Relaxed structures: Ga3AlPSb3

In Ga3AlPSb3, every Sb atom was replaced by As or Bi. Each began in the structure of Ga3AlPSb3, and the atoms and the lattice relaxed within its symmetry.

Ga3AlPSb3 (Pmm2), relaxed in r2SCAN50:
{"group": "Pmm2", "cell": {"a": 4.178, "b": 4.181, "c": 11.821}, "sites": [["Al", "1d", 0.5, 0.5, 0.7308], ["Ga", "1a", 0, 0, 0.5177], ["Ga", "1a", 0, 0, 0.9943], ["Ga", "1d", 0.5, 0.5, 0.2561], ["P", "1b", 0, 0.5, 0.6254], ["Sb", "1b", 0, 0.5, 0.1253], ["Sb", "1c", 0.5, 0, 0.3867], ["Sb", "1c", 0.5, 0, 0.8637]]}

Ga3AlPAs3 (Pmm2), relaxed in r2SCAN50:
{"group": "Pmm2", "cell": {"a": 3.94, "b": 3.94, "c": 11.146}, "sites": [["Al", "1d", 0.5, 0.5, 0.256], ["As", "1b", 0, 0.5, 0.1288], ["As", "1b", 0, 0.5, 0.6213], ["As", "1c", 0.5, 0, 0.8748], ["Ga", "1a", 0, 0, 0.0017], ["Ga", "1a", 0, 0, 0.4944], ["Ga", "1d", 0.5, 0.5, 0.748], ["P", "1c", 0.5, 0, 0.375]]}

Ga3AlPBi3 (Pmm2), held on the lattice of Ga3AlPSb3, relaxed in r2SCAN:
{"group": "Pmm2", "cell": {"a": 4.224, "b": 4.231, "c": 11.904}, "sites": [["Al", "1d", 0.5, 0.5, 0.7242], ["Bi", "1b", 0, 0.5, 0.1248], ["Bi", "1c", 0.5, 0, 0.3912], ["Bi", "1c", 0.5, 0, 0.8584], ["Ga", "1a", 0, 0, 0.5252], ["Ga", "1a", 0, 0, 0.9913], ["Ga", "1d", 0.5, 0.5, 0.2585], ["P", "1b", 0, 0.5, 0.6265]]}

Ga3AlPBi3 (Pmm2), held on the lattice of Ga3AlPSb3, relaxed in PBEsol:
{"group": "Pmm2", "cell": {"a": 4.213, "b": 4.219, "c": 11.849}, "sites": [["Al", "1d", 0.5, 0.5, 0.723], ["Bi", "1b", 0, 0.5, 0.1249], ["Bi", "1c", 0.5, 0, 0.3919], ["Bi", "1c", 0.5, 0, 0.8578], ["Ga", "1a", 0, 0, 0.5263], ["Ga", "1a", 0, 0, 0.991], ["Ga", "1d", 0.5, 0.5, 0.259], ["P", "1b", 0, 0.5, 0.6262]]}

Ga3AlPBi3 (Pmm2), held on the lattice of Ga3AlPSb3, relaxed in HSE06:
{"group": "Pmm2", "cell": {"a": 4.226, "b": 4.233, "c": 11.914}, "sites": [["Al", "1d", 0.5, 0.5, 0.7246], ["Bi", "1b", 0, 0.5, 0.1247], ["Bi", "1c", 0.5, 0, 0.3912], ["Bi", "1c", 0.5, 0, 0.8583], ["Ga", "1a", 0, 0, 0.525], ["Ga", "1a", 0, 0, 0.9912], ["Ga", "1d", 0.5, 0.5, 0.2584], ["P", "1b", 0, 0.5, 0.6267]]}
